Relaxed structures: In5N2Sb3

A uniaxial stress strained In5N2Sb3 along [010]. Positive strain is tensile. Indices refer to the conventional cell of the ordered crystal (Imm2). The atoms and the rest of the lattice relaxed, so that the only stress is the imposed one.

In5N2Sb3 (Imm2), unstable to distortion according to a learned potential, relaxed in r2SCAN (VASP):
{"group": "Imm2", "cell": {"a": 3.484, "b": 24.533, "c": 5.523}, "sites": [["In", "2b", 0, 0.5, 0.8885], ["In", "4d", 0, 0.1243, 0.885], ["In", "4d", 0, 0.2748, 0.6908], ["N", "4d", 0, 0.2139, 0.966], ["Sb", "2a", 0, 0, 0.9099], ["Sb", "4d", 0, 0.3796, 0.9341]]}

In5N2Sb3 (Imm2), unstable to distortion according to a learned potential, relaxed in PBEsol (VASP):
{"group": "Imm2", "cell": {"a": 3.437, "b": 24.507, "c": 5.462}, "sites": [["In", "2a", 0, 0, 0.111], ["In", "4d", 0, 0.2252, 0.3074], ["In", "4d", 0, 0.3766, 0.1092], ["N", "4d", 0, 0.2869, 0.0358], ["Sb", "2b", 0, 0.5, 0.0952], ["Sb", "4d", 0, 0.1197, 0.0695]]}

In5N2Sb3 (Imm2), -1.6% uniaxial strain along [010], relaxed in r2SCAN (VASP):
{"group": "Imm2", "cell": {"a": 3.486, "b": 24.141, "c": 5.613}, "sites": [["In", "2b", 0, 0.5, 0.8755], ["In", "4d", 0, 0.1244, 0.882], ["In", "4d", 0, 0.2747, 0.6897], ["N", "4d", 0, 0.2145, 0.9681], ["Sb", "2a", 0, 0, 0.9127], ["Sb", "4d", 0, 0.3792, 0.9411]]}

In5N2Sb3 (Imm2), -1.6% uniaxial strain along [010], relaxed in PBEsol (VASP):
{"group": "Imm2", "cell": {"a": 3.44, "b": 24.119, "c": 5.526}, "sites": [["In", "2a", 0, 0, 0.1176], ["In", "4d", 0, 0.2256, 0.3102], ["In", "4d", 0, 0.3766, 0.1101], ["N", "4d", 0, 0.2865, 0.0347], ["Sb", "2b", 0, 0.5, 0.0939], ["Sb", "4d", 0, 0.1203, 0.0643]]}

In5N2Sb3 (Imm2), -0.8% uniaxial strain along [010], relaxed in r2SCAN (VASP):
{"group": "Imm2", "cell": {"a": 3.486, "b": 24.337, "c": 5.561}, "sites": [["In", "2b", 0, 0.5, 0.8831], ["In", "4d", 0, 0.1243, 0.8838], ["In", "4d", 0, 0.2747, 0.69], ["N", "4d", 0, 0.2142, 0.9669], ["Sb", "2a", 0, 0, 0.9109], ["Sb", "4d", 0, 0.3794, 0.9374]]}

In5N2Sb3 (Imm2), -0.8% uniaxial strain along [010], relaxed in PBEsol (VASP):
{"group": "Imm2", "cell": {"a": 3.438, "b": 24.315, "c": 5.492}, "sites": [["In", "2b", 0, 0.5, 0.8858], ["In", "4d", 0, 0.1234, 0.8904], ["In", "4d", 0, 0.2746, 0.6912], ["N", "4d", 0, 0.2133, 0.9646], ["Sb", "2a", 0, 0, 0.9055], ["Sb", "4d", 0, 0.38, 0.9331]]}

In5N2Sb3 (Imm2), +0.8% uniaxial strain along [010], relaxed in r2SCAN (VASP):
{"group": "Imm2", "cell": {"a": 3.482, "b": 24.73, "c": 5.491}, "sites": [["In", "2b", 0, 0.5, 0.1079], ["In", "4d", 0, 0.1244, 0.114], ["In", "4d", 0, 0.275, 0.3082], ["N", "4d", 0, 0.2137, 0.0346], ["Sb", "2a", 0, 0, 0.0912], ["Sb", "4d", 0, 0.3798, 0.0687]]}

In5N2Sb3 (Imm2), +0.8% uniaxial strain along [010], relaxed in PBEsol (VASP):
{"group": "Imm2", "cell": {"a": 3.434, "b": 24.707, "c": 5.436}, "sites": [["In", "2b", 0, 0.5, 0.8922], ["In", "4d", 0, 0.1235, 0.8913], ["In", "4d", 0, 0.275, 0.6938], ["N", "4d", 0, 0.2129, 0.9636], ["Sb", "2a", 0, 0, 0.9045], ["Sb", "4d", 0, 0.3806, 0.9279]]}

In5N2Sb3 (Imm2), +1.6% uniaxial strain along [010], relaxed in r2SCAN (VASP):
{"group": "Imm2", "cell": {"a": 3.48, "b": 24.926, "c": 5.463}, "sites": [["In", "2b", 0, 0.5, 0.1057], ["In", "4d", 0, 0.1245, 0.1129], ["In", "4d", 0, 0.2751, 0.3069], ["N", "4d", 0, 0.2136, 0.0349], ["Sb", "2a", 0, 0, 0.0924], ["Sb", "4d", 0, 0.38, 0.0712]]}

In5N2Sb3 (Imm2), +1.6% uniaxial strain along [010], relaxed in PBEsol (VASP):
{"group": "Imm2", "cell": {"a": 3.433, "b": 24.903, "c": 5.411}, "sites": [["In", "2b", 0, 0.5, 0.894], ["In", "4d", 0, 0.1237, 0.8915], ["In", "4d", 0, 0.2752, 0.6955], ["N", "4d", 0, 0.2128, 0.9635], ["Sb", "2a", 0, 0, 0.904], ["Sb", "4d", 0, 0.3809, 0.9255]]}

In5N2Sb3 (Imm2), +1.6% uniaxial strain along [010], other dimensions held, relaxed in r2SCAN (VASP):
{"group": "Imm2", "cell": {"a": 3.483, "b": 24.926, "c": 5.523}, "sites": [["In", "2a", 0, 0, 0.108], ["In", "4d", 0, 0.225, 0.3069], ["In", "4d", 0, 0.375, 0.1152], ["N", "4d", 0, 0.286, 0.0338], ["Sb", "2b", 0, 0.5, 0.0916], ["Sb", "4d", 0, 0.1202, 0.0693]]}

In5N2Sb3 (Imm2), +1.6% uniaxial strain along [010], other dimensions held, relaxed in PBEsol (VASP):
{"group": "Imm2", "cell": {"a": 3.436, "b": 24.903, "c": 5.462}, "sites": [["In", "2b", 0, 0.5, 0.8923], ["In", "4d", 0, 0.1241, 0.8904], ["In", "4d", 0, 0.275, 0.6951], ["N", "4d", 0, 0.2132, 0.9645], ["Sb", "2a", 0, 0, 0.904], ["Sb", "4d", 0, 0.3806, 0.9269]]}
